Relaxed structures: GeBiSbTe4

One point defect at a time was put into a sheet of GeBiSbTe4: Ge vacancy; Te vacancy (next to 3 Bi and 3 Ge). The perfect cell has 28 atoms. Its lattice was held, and the atoms relaxed.

A sheet of GeBiSbTe4, relaxed in LDA (VASP):
28
Lattice="8.3975 0 0 -4.1988 7.2725 0 0 0 24.1096" pbc="T T F"
Te 0 0 6.55
Te 4.199 0 6.55
Te -2.099 3.636 6.55
Te 2.099 3.636 6.55
Sb 0 2.424 8.248
Sb 4.199 2.424 8.248
Sb -2.099 6.06 8.248
Sb 2.099 6.06 8.248
Te 2.099 1.212 10.223
Te 6.298 1.212 10.223
Te 0 4.848 10.223
Te 4.199 4.848 10.223
Bi 0 0 12.306
Bi 4.199 0 12.306
Bi -2.099 3.636 12.306
Bi 2.099 3.636 12.306
Te 0 2.424 14.123
Te 4.199 2.424 14.123
Te -2.099 6.06 14.123
Te 2.099 6.06 14.123
Ge 2.099 1.212 16.14
Ge 6.298 1.212 16.14
Ge 0 4.848 16.14
Ge 4.199 4.848 16.14
Te 0 0 17.516
Te 4.199 0 17.516
Te -2.099 3.636 17.516
Te 2.099 3.636 17.516

A neutral Ge vacancy in a sheet of GeBiSbTe4, 28-atom cell, relaxed in LDA (VASP):
27
Lattice="8.3975 0 0 -4.1988 7.2725 0 0 0 24.1096" pbc="T T F"
Te 0.004 0.002 6.559
Te 4.195 0.002 6.559
Te -2.099 3.636 6.554
Te 2.099 3.631 6.559
Sb -0.008 2.429 8.262
Sb 4.206 2.429 8.262
Sb -2.099 6.051 8.262
Sb 2.099 6.06 8.263
Te 2.099 1.212 10.238
Te 6.298 1.212 10.217
Te 0 4.848 10.217
Te 4.199 4.848 10.217
Bi 0.011 0.006 12.319
Bi 4.188 0.006 12.319
Bi -2.099 3.636 12.33
Bi 2.099 3.624 12.319
Te 0.005 2.421 14.14
Te 4.193 2.421 14.14
Te -2.099 6.067 14.14
Te 2.099 6.06 14.16
Ge 6.298 1.09 16.278
Ge 0.106 4.909 16.278
Ge 4.093 4.909 16.278
Te 0.181 0.105 17.288
Te 4.018 0.105 17.288
Te 2.099 3.427 17.288
Te -2.099 3.636 17.41

A neutral Te vacancy (next to 3 Bi and 3 Ge) in a sheet of GeBiSbTe4, 28-atom cell, relaxed in LDA (VASP):
27
Lattice="8.3975 0 0 -4.1988 7.2725 0 0 0 24.1096" pbc="T T F"
Te 0 0.036 6.567
Te 4.199 0 6.625
Te -2.068 3.618 6.567
Te 2.068 3.618 6.567
Sb 0 2.424 8.32
Sb 4.199 2.461 8.257
Sb -2.131 6.042 8.257
Sb 2.131 6.042 8.257
Te 2.122 1.199 10.211
Te 6.276 1.199 10.211
Te 0 4.874 10.211
Te 4.199 4.848 10.431
Bi 0 0.183 12.299
Bi -1.941 3.545 12.299
Bi 1.941 3.545 12.299
Bi 4.199 0 12.397
Te 4.199 2.46 14.076
Te -2.13 6.042 14.076
Te 2.13 6.042 14.076
Ge 2.132 1.193 16.082
Ge 6.265 1.193 16.082
Ge 4.199 4.848 16.134
Ge 0 4.886 16.082
Te 0 0.012 17.473
Te 4.199 0 17.507
Te -2.089 3.63 17.473
Te 2.089 3.63 17.473
